Relaxed structures: Ga2Al2P3Sb

One point defect at a time was put into Ga2Al2P3Sb: P-on-Al antisite; Sb-on-Al antisite. The perfect cell has 32 atoms. Its lattice was held, and the atoms relaxed.

Ga2Al2P3Sb (C2), relaxed in PBEsol (VASP):
{"group": "C2", "cell": {"a": 12.54, "b": 5.624, "c": 5.625, "beta": 116.62}, "sites": [["Al", "4c", 0.1329, 0.8562, 0.902], ["Ga", "4c", 0.1307, 0.3932, 0.3629], ["P", "2a", 0, 0.6258, 0], ["P", "4c", 0.25, 0.625, 0.7473], ["Sb", "2b", 0, 0.1254, 0.5]]}

Ga2Al2P3Sb (C2), relaxed in vdW-DF2 (VASP):
{"group": "C2", "cell": {"a": 12.91, "b": 5.794, "c": 5.793, "beta": 116.42}, "sites": [["Al", "4c", 0.1327, 0.8568, 0.9023], ["Ga", "4c", 0.1298, 0.3927, 0.3637], ["P", "2a", 0, 0.6317, 0], ["P", "4c", 0.25, 0.625, 0.7543], ["Sb", "2b", 0, 0.1193, 0.5]]}

A neutral P-on-Al antisite in Ga2Al2P3Sb (C2), 32-atom cell, spin-polarized, relaxed in r2SCAN (VASP):
32
Lattice="2.5164 5.635 -5.04 -2.5164 5.635 5.04 12.5656 0 -0.0082" pbc="T T T"
P 4.954 6.386 -3.684
Ga 9.588 4.971 -3.21
Sb 7.537 3.547 -2.483
Sb 13.773 6.355 -2.53
Ga 11.873 2.163 -1.869
Ga 5.549 5.086 -1.797
Ga 11.819 7.873 -1.824
P 3.726 3.675 -1.262
P 10.069 6.321 -1.278
P 3.763 9.185 -1.227
Al 8.196 7.601 -0.556
Al 8.253 1.973 -0.514
Al 1.862 4.898 -0.468
Al 1.921 10.501 -0.436
P 6.438 0.608 -0.012
P 12.554 3.52 -0.022
P 6.272 6.38 0.02
P 0.012 9.182 0.02
P 4.295 1.939 0.349
Al 10.663 4.83 0.499
Al 4.363 7.676 0.532
Al 10.651 10.457 0.484
P 8.804 3.513 1.249
P 8.825 9.098 1.221
P 2.5 6.382 1.305
Ga 7.005 4.988 1.772
Ga 0.669 2.253 1.876
Ga 0.734 7.91 1.882
Sb 4.972 3.422 2.371
Sb -1.2 6.325 2.536
Ga 3.043 5.014 3.197
P 7.562 6.292 3.726

A neutral P-on-Al antisite in Ga2Al2P3Sb (C2), 32-atom cell, spin-polarized, relaxed in PBEsol (VASP):
32
Lattice="2.5142 5.6245 -5.0314 -2.5142 5.6245 5.0314 12.5396 0 -0.0157" pbc="T T T"
P 5.017 6.341 -3.708
Ga 9.533 5 -3.211
Sb 7.523 3.532 -2.501
Sb 1.266 6.322 -2.519
Ga 11.808 2.186 -1.862
Ga 5.555 5.063 -1.799
Ga 11.829 7.842 -1.828
P 3.785 3.594 -1.268
P 10.055 6.322 -1.292
P 3.755 9.143 -1.258
Al 8.192 1.986 -0.505
Al 1.903 4.83 -0.472
Al 8.188 7.606 -0.54
Al 1.926 10.462 -0.461
P 6.28 0.671 -0.017
P 12.534 3.51 -0.03
P 6.274 6.354 0.015
P 0.015 9.156 0.019
P 4.329 1.97 0.416
Al 10.63 4.813 0.479
Al 4.354 7.642 0.507
Al 10.627 10.433 0.474
P 8.777 9.119 1.225
P 8.777 3.499 1.258
P 2.489 6.352 1.277
Ga 0.725 2.232 1.831
Ga 6.999 4.994 1.789
Ga 0.734 7.866 1.858
Sb 4.956 3.494 2.443
Sb -1.236 6.324 2.524
Ga 2.978 5.031 3.188
P 7.515 6.294 3.733

A neutral P-on-Al antisite in Ga2Al2P3Sb (C2), 32-atom cell, spin-polarized, relaxed in vdW-DF2 (VASP):
32
Lattice="2.5797 5.794 -5.1865 -2.5797 5.794 5.1865 12.9102 0 0.0059" pbc="T T T"
P 5.084 6.541 -3.822
Ga 9.833 5.102 -3.288
Sb 7.732 3.612 -2.555
Sb 14.148 6.506 -2.593
Ga 12.208 2.23 -1.905
Ga 5.699 5.22 -1.854
Ga 12.148 8.087 -1.877
P 3.807 3.776 -1.295
P 10.325 6.496 -1.276
P 3.852 9.438 -1.236
Al 8.478 2.035 -0.521
Al 1.915 5.034 -0.487
Al 8.424 7.814 -0.54
Al 1.965 10.787 -0.46
P 6.621 0.653 0.006
P 12.902 3.656 -0.004
P 6.444 6.581 0.018
P 0.004 9.465 0.007
P 4.438 2.011 0.406
Al 10.956 4.967 0.52
Al 4.487 7.889 0.544
Al 10.947 10.75 0.505
P 9.084 9.357 1.25
P 9.06 3.613 1.264
P 2.584 6.558 1.308
Ga 7.203 5.141 1.838
Ga 0.683 2.313 1.927
Ga 0.74 8.126 1.923
Sb 5.134 3.528 2.504
Sb -1.237 6.477 2.606
Ga 3.131 5.167 3.3
P 7.764 6.478 3.88

A neutral Sb-on-Al antisite in Ga2Al2P3Sb (C2), 32-atom cell, relaxed in r2SCAN (VASP):
32
Lattice="2.5164 5.635 -5.04 -2.5164 5.635 5.04 12.5656 0 -0.0082" pbc="T T T"
P 4.776 6.327 -3.609
Ga 9.631 4.924 -3.168
Sb 7.524 3.561 -2.474
Sb 13.702 6.382 -2.519
Ga 11.932 2.154 -1.846
Ga 5.547 5.108 -1.771
Ga 11.753 7.886 -1.846
P 3.647 3.805 -1.375
P 10.049 6.317 -1.261
P 3.762 9.207 -1.194
Al 8.33 1.995 -0.53
Al 1.818 4.956 -0.451
Al 8.196 7.612 -0.529
Al 1.885 10.488 -0.413
P 6.681 0.46 -0.065
P 12.554 3.53 0.001
P 6.267 6.399 0.04
P 12.534 9.178 -0.034
Sb 4.298 1.758 0.149
Al 10.67 4.846 0.517
Al 4.359 7.685 0.544
Al 10.64 10.469 0.49
P 8.798 3.542 1.241
P 2.503 6.404 1.329
P 8.859 9.069 1.262
Ga 7.009 5.013 1.789
Ga 0.72 7.951 1.835
Ga 0.595 2.287 1.931
Sb 5.02 3.4 2.373
Sb -1.151 6.329 2.554
Ga 3.087 4.968 3.173
P 7.619 6.312 3.72

A neutral Sb-on-Al antisite in Ga2Al2P3Sb (C2), 32-atom cell, relaxed in PBEsol (VASP):
32
Lattice="2.5142 5.6245 -5.0314 -2.5142 5.6245 5.0314 12.5396 0 -0.0157" pbc="T T T"
P 4.766 6.322 -3.585
Ga 9.61 4.919 -3.164
Sb 7.507 3.562 -2.472
Sb 13.68 6.37 -2.518
Ga 11.909 2.143 -1.857
Ga 5.543 5.106 -1.756
Ga 11.727 7.871 -1.849
P 3.648 3.8 -1.376
P 10.03 6.308 -1.267
P 3.759 9.198 -1.194
Al 8.318 1.995 -0.533
Al 8.177 7.605 -0.539
Al 1.814 4.943 -0.44
Al 1.887 10.474 -0.398
P 6.661 0.455 -0.076
P 12.526 3.511 -0.011
P 6.257 6.39 0.049
P 12.508 9.161 -0.047
Sb 4.276 1.721 0.109
Al 10.651 4.837 0.511
Al 4.346 7.669 0.54
Al 10.615 10.45 0.483
P 8.778 3.537 1.241
P 2.493 6.395 1.338
P 8.834 9.057 1.258
Ga 6.989 4.996 1.785
Ga 0.725 7.95 1.826
Ga 0.592 2.294 1.932
Sb 5.001 3.375 2.335
Sb -1.134 6.321 2.552
Ga 3.083 4.95 3.155
P 7.602 6.297 3.702

A neutral Sb-on-Al antisite in Ga2Al2P3Sb (C2), 32-atom cell, relaxed in vdW-DF2 (VASP):
32
Lattice="2.5797 5.794 -5.1865 -2.5797 5.794 5.1865 12.9102 0 0.0059" pbc="T T T"
P 4.911 6.477 -3.76
Ga 9.876 5.051 -3.251
Sb 14.074 6.536 -2.587
Sb 7.722 3.619 -2.542
Ga 12.271 2.225 -1.882
Ga 12.08 8.096 -1.9
Ga 5.689 5.242 -1.839
P 3.72 3.914 -1.413
P 10.305 6.489 -1.26
P 3.848 9.452 -1.21
Al 8.553 2.041 -0.537
Al 1.869 5.097 -0.478
Al 8.426 7.817 -0.506
Al 1.923 10.763 -0.441
P 6.858 0.503 -0.039
P -0.007 3.669 0.013
P 6.435 6.596 0.031
P 12.87 9.453 -0.03
Sb 4.451 1.886 0.242
Al 10.959 4.979 0.537
Al 10.938 10.758 0.509
Al 4.484 7.899 0.556
P 9.053 3.635 1.254
P 2.587 6.58 1.325
P 9.12 9.326 1.293
Ga 7.218 5.172 1.85
Ga 0.721 8.161 1.879
Ga 0.613 2.336 1.972
Sb 5.189 3.533 2.536
Sb -1.195 6.474 2.622
Ga 3.172 5.126 3.278
P 7.831 6.502 3.873
